Relaxed structures: CdZnO2

Films of CdZnO2 with (11-20) faces were cut to different thicknesses. Each has the bulk's composition, and bare surfaces. Indices refer to the conventional cell of the ordered crystal (R3m). The in-plane lattice was held at the bulk's, and all atoms relaxed.

The (11-20) surface of CdZnO2 (R3m), 3.4 Å film, relaxed in r2SCAN (VASP):
8
Lattice="6.0169 0.0139 0 -1.9037 5.5235 0 0 0 14.7139" pbc="T T F"
O 3.185 2.443 6.429
Cd 2.568 0.504 6.877
Zn 4.946 2.472 6.903
O -0.493 4.279 7.27
O 0.459 1.517 7.444
Cd 1.616 3.265 7.837
Zn 3.995 5.233 7.81
O 2.233 5.205 8.285

The (11-20) surface of CdZnO2 (R3m), 3.4 Å film, relaxed in PBE (GPAW):
8
Lattice="6.0497 -0.0004 0 -1.9273 5.5921 0 0 0 14.7139" pbc="T T F"
O 3.194 2.41 6.398
Cd 2.602 0.479 6.87
Zn 4.964 2.53 6.876
O -0.521 4.367 7.259
O 0.442 1.571 7.455
Cd 1.638 3.275 7.844
Zn 4 5.326 7.838
O 2.23 5.206 8.315

The (11-20) surface of CdZnO2 (R3m), 3.4 Å film, relaxed in PBEsol (SIESTA):
8
Lattice="5.9884 0.0013 0 -1.9062 5.5309 0 0 0 14.7139" pbc="T T F"
O 3.147 2.433 6.384
Cd 2.569 0.495 6.873
Zn 4.912 2.47 6.884
O -0.489 4.284 7.294
O 0.464 1.519 7.42
Cd 1.615 3.26 7.841
Zn 3.959 5.236 7.83
O 2.193 5.198 8.33

The (11-20) surface of CdZnO2 (R3m), 5.1 Å film, relaxed in r2SCAN (VASP):
12
Lattice="6.0169 0.0139 0 -1.9037 5.5235 0 0 0 16.4277" pbc="T T F"
O 3.214 2.113 6.413
Cd 2.941 0.045 6.571
O -0.873 4.718 6.66
Zn 4.843 2.899 6.817
O -0.053 1.979 8.214
Cd 2.024 2.703 8.214
O 2.327 4.862 8.214
Zn -1.85 5.509 8.214
Zn 4.843 2.899 9.611
O -0.873 4.718 9.768
Cd 2.941 0.045 9.857
O 3.214 2.113 10.015

The (11-20) surface of CdZnO2 (R3m), 5.1 Å film, relaxed in PBE (GPAW):
12
Lattice="6.0497 -0.0004 0 -1.9273 5.5921 0 0 0 16.4277" pbc="T T F"
O 3.238 2.129 6.395
Cd 2.913 0.074 6.565
O -0.897 4.756 6.633
Zn 4.891 2.9 6.809
O -0.016 1.984 8.214
Cd 2.057 2.765 8.214
O 2.293 4.932 8.214
Zn -1.882 5.551 8.214
Zn 4.891 2.9 9.619
O -0.897 4.756 9.795
Cd 2.913 0.074 9.863
O 3.238 2.129 10.033

The (11-20) surface of CdZnO2 (R3m), 5.1 Å film, relaxed in PBEsol (SIESTA):
12
Lattice="5.9884 0.0013 0 -1.9062 5.5309 0 0 0 16.4277" pbc="T T F"
O 3.177 2.123 6.383
Cd 2.908 0.062 6.597
O -0.896 4.717 6.622
Zn 4.835 2.866 6.821
O -0.028 1.964 8.214
Cd 2.034 2.715 8.214
O 2.297 4.868 8.214
Zn -1.832 5.491 8.214
Zn 4.835 2.866 9.606
Cd 2.908 0.062 9.83
O -0.896 4.717 9.805
O 3.177 2.123 10.045

The (11-20) surface of CdZnO2 (R3m), 6.9 Å film, relaxed in r2SCAN (VASP):
16
Lattice="6.0169 0.0139 0 -1.9037 5.5235 0 0 0 18.1416" pbc="T T F"
O 3.23 2.154 6.344
Cd 2.889 0.113 6.606
O -0.861 4.674 6.768
Zn 4.857 2.843 6.928
Cd 2.021 2.764 8.093
O -0.019 1.953 8.236
O 2.263 4.922 8.247
Zn -1.887 5.481 8.211
O 3.215 2.16 9.895
Zn -0.936 2.719 9.931
O -0.971 4.715 9.906
Cd 1.069 5.526 10.048
Zn 5.808 0.081 11.213
O 0.091 1.912 11.374
Cd 1.937 2.875 11.535
O 2.278 4.916 11.798

The (11-20) surface of CdZnO2 (R3m), 6.9 Å film, relaxed in PBE (GPAW):
16
Lattice="6.0497 -0.0004 0 -1.9273 5.5921 0 0 0 18.1416" pbc="T T F"
O 3.251 2.153 6.324
Cd 2.881 0.117 6.597
O -0.892 4.734 6.719
Zn 4.89 2.868 6.9
Cd 2.044 2.793 8.083
O -0.011 1.982 8.228
O 2.251 4.962 8.228
Zn 4.135 5.552 8.192
O 3.215 2.166 9.913
Zn 5.099 2.756 9.949
O -0.975 4.778 9.913
Cd 1.081 5.589 10.059
Zn 5.854 0.072 11.242
O 0.072 1.938 11.422
Cd 1.918 2.913 11.544
O 2.288 4.949 11.817

The (11-20) surface of CdZnO2 (R3m), 6.9 Å film, relaxed in PBEsol (SIESTA):
16
Lattice="5.9884 0.0013 0 -1.9062 5.5309 0 0 0 18.1416" pbc="T T F"
O 3.198 2.146 6.312
Cd 2.87 0.114 6.66
O -0.892 4.688 6.718
Zn 4.834 2.829 6.923
Cd 2.017 2.763 8.072
O -0.012 1.956 8.245
Zn -1.875 5.486 8.209
O 2.24 4.91 8.272
O 3.193 2.145 9.869
Zn -0.922 2.72 9.933
O -0.965 4.721 9.897
Cd 1.064 5.529 10.07
Zn 5.787 0.064 11.218
O 0.062 1.923 11.424
Cd 1.917 2.88 11.482
O 2.245 4.912 11.83
